Tetragonal TaWNb2Si4P4 from first principles

TaWNb2Si4P4 was built from TaNbSi2P2 (P4mm) by replacing 50% of the Ta by W in an ordered pattern.

How was it computed?
The geometry is from r2SCAN (our DFT code, 500 eV cutoff) under symmetry constraints. Single-point runs followed with RPA@r2SCAN (VASP). Values from PBEsol (our DFT code) follow a separate relaxation.

Computing times, on virtual CPUs of a shared AMD EPYC server
Method | k-points | One run
r2SCAN (our DFT code) | 7×7×7 | 1.7 min on 1 CPU
r2SCAN (VASP) | 7×7×7 | not given
PBEsol (our DFT code) | 7×7×7 | 47 s on 1 CPU
TASK (VASP) | 7×7×7 | not given
r2SCAN+SOC (our DFT code) | 7×7×7 | 8.1 min on 4 CPUs
HSE06 (our DFT code) | 7×7×7 | 63 s on 8 CPUs
RPA@r2SCAN (VASP) | n/a | not given
PBEsol+DMFT (w2dynamics) | 8×8×8 | not given
One run is the wall time to compute the 12-atom cell from scratch, at fixed geometry with those k-points, plus any analysis of its bands, orbitals and charges, which differs between methods. The RPA's time for a cell covers about twenty starts of its program, on the primitive cell and several k-meshes, which count as one run. DMFT's k-points and times are for primitive cells, which can have fewer atoms, and one run covers its bands and all the iterations of its loop.

The formation energy's elemental references include orthorhombic P. The RPA's numerical error is about 5 meV per atom in a crystal with a clear gap and 15 in one without, or at times three times that, so it doesn't resolve smaller differences. The density of states is a broadened average over interpolated bands, and can be 20% or more from the value at the Fermi level itself.

Where are the atoms?
data_TaWNb2Si4P4
_symmetry_space_group_name_H-M 'I4mm'
_symmetry_Int_Tables_number 107
_cell_length_a 4.833
_cell_length_b 4.833
_cell_length_c 15.315
_cell_angle_alpha 90
_cell_angle_beta 90
_cell_angle_gamma 90
loop_
_atom_site_label
_atom_site_fract_x
_atom_site_fract_y
_atom_site_fract_z
Si1 0.2501 0.2501 0.3687
P1 0 0 0.1688
P2 0 0 0.6728
P3 0 0.5 0.0629
Nb1 0 0.5 0.2359
W1 0 0 0.9981
Ta1 0 0 0.5005

What is known of its stability?
At 0 K, PBEsol finds no imaginary vibration at the zone centre. Its r2SCAN energy of mixing from TaNbSi2P2 and WNbSi2P2 in the P4mm structure is −7 meV/atom. In RPA@r2SCAN (VASP), at the r2SCAN geometry, this crystal's energy of mixing from TaNbSi2P2 and WNbSi2P2 in the P4mm structure is −5.9 meV/atom. Between two structures, the frozen 4f shell of Ta or W can add up to 5 meV per atom for each 1% by which their volumes differ.

What does the calculation predict?
Property | Method and value
Formation energy (eV/atom) | r2SCAN gives −0.580, PBEsol gives −0.654, RPA@r2SCAN gives −0.552
Volume per atom (Å³) | r2SCAN gives 14.90, PBEsol gives 14.61
Bulk modulus (GPa) | PBEsol gives 193
Density of states within 0.4 eV of E_F (states/eV per atom) | r2SCAN gives 0.21, PBEsol gives 0.24

It has no band gap in r2SCAN. It has none in HSE06 either. Dynamical mean-field theory (PBEsol+DMFT in w2dynamics; U = 3 eV and J = 0.48 eV on Nb d; a static U of 2 eV on P p) describes the paramagnet at 600 K. Such results depend on U and J, and some true Mott insulators stay metals. The paramagnet is a Fermi liquid. It has a mass enhancement of 1.0 and no large unscreened d moment.